Relaxed structures: NaAlSe2

In NaAlSe2, a fraction x of the Na atoms was replaced by Au. Every composition used one cell of 8 atoms with 2 of these sites, and the atoms and the lattice relaxed.

NaAlSe2 (I-42d), relaxed in N12 (VASP):
{"group": "I-42d", "cell": {"a": 6.575, "c": 9.508}, "sites": [["Al", "4b", 0, 0, 0.5], ["Na", "4a", 0, 0, 0], ["Se", "8d", 0.1872, 0.75, 0.625]]}

NaAuAl2Se4 (I-4), unstable to distortion according to a learned potential, relaxed in PBEsol (VASP):
{"group": "I-4", "cell": {"a": 6.102, "c": 10.721}, "sites": [["Al", "2b", 0, 0, 0.5], ["Al", "2d", 0, 0.5, 0.75], ["Au", "2c", 0, 0.5, 0.25], ["Na", "2a", 0, 0, 0], ["Se", "8g", 0.2095, 0.7609, 0.6307]]}

NaAuAl2Se4 (I-4), unstable to distortion according to a learned potential, relaxed in PBEsol+D4 (our DFT code):
{"group": "I-4", "cell": {"a": 6.073, "c": 10.579}, "sites": [["Al", "2b", 0, 0, 0.5], ["Al", "2d", 0, 0.5, 0.75], ["Au", "2c", 0, 0.5, 0.25], ["Na", "2a", 0, 0, 0], ["Se", "8g", 0.2107, 0.7599, 0.6301]]}

NaAuAl2Se4 (I-4), unstable to distortion according to a learned potential, relaxed in N12 (VASP):
{"group": "I-4", "cell": {"a": 6.116, "c": 10.63}, "sites": [["Al", "2b", 0, 0, 0.5], ["Al", "2d", 0, 0.5, 0.75], ["Au", "2c", 0, 0.5, 0.25], ["Na", "2a", 0, 0, 0], ["Se", "8g", 0.2044, 0.7593, 0.6299]]}

AuAlSe2 (I-42d), unstable to distortion according to a learned potential, relaxed in PBEsol+D4 (our DFT code):
{"group": "I-42d", "cell": {"a": 5.798, "c": 11.128}, "sites": [["Al", "4b", 0, 0, 0.5], ["Au", "4a", 0, 0, 0], ["Se", "8d", 0.2253, 0.75, 0.625]]}

AuAlSe2 (I-42d), unstable to distortion according to a learned potential, relaxed in N12 (VASP):
{"group": "I-42d", "cell": {"a": 5.865, "c": 11.102}, "sites": [["Al", "4b", 0, 0, 0.5], ["Au", "4a", 0, 0, 0], ["Se", "8d", 0.219, 0.75, 0.625]]}
